Relaxed structures: Xe

In pure Xe, every Xe atom was replaced by Ar, Kr or Rn. Each began in the structure of Xe, and the atoms and the lattice relaxed within its symmetry.

Xe (Fm-3m), relaxed in r2SCAN+D3(BJ) (our DFT code):
{"group": "Fm-3m", "cell": {"a": 6.259}, "sites": [["Xe", "4a", 0, 0, 0]]}

Xe (Fm-3m), relaxed in rVV10 (our DFT code):
{"group": "Fm-3m", "cell": {"a": 5.993}, "sites": [["Xe", "4a", 0, 0, 0]]}

Xe (Fm-3m), relaxed in LDA (ABINIT):
{"group": "Fm-3m", "cell": {"a": 5.851}, "sites": [["Xe", "4a", 0, 0, 0]]}

Ar (Fm-3m), relaxed in rVV10 (our DFT code):
{"group": "Fm-3m", "cell": {"a": 5.174}, "sites": [["Ar", "4a", 0, 0, 0]]}

Kr (Fm-3m), relaxed in r2SCAN+D3(BJ) (our DFT code):
{"group": "Fm-3m", "cell": {"a": 5.701}, "sites": [["Kr", "4a", 0, 0, 0]]}

Kr (Fm-3m), relaxed in rVV10 (our DFT code):
{"group": "Fm-3m", "cell": {"a": 5.529}, "sites": [["Kr", "4a", 0, 0, 0]]}

Rn (Fm-3m), relaxed in r2SCAN+D3(BJ) (our DFT code):
{"group": "Fm-3m", "cell": {"a": 6.421}, "sites": [["Rn", "4a", 0, 0, 0]]}

Rn (Fm-3m), relaxed in rVV10 (our DFT code):
{"group": "Fm-3m", "cell": {"a": 6.181}, "sites": [["Rn", "4a", 0, 0, 0]]}

Rn (Fm-3m), relaxed in LDA (ABINIT):
{"group": "Fm-3m", "cell": {"a": 6.029}, "sites": [["Rn", "4a", 0, 0, 0]]}
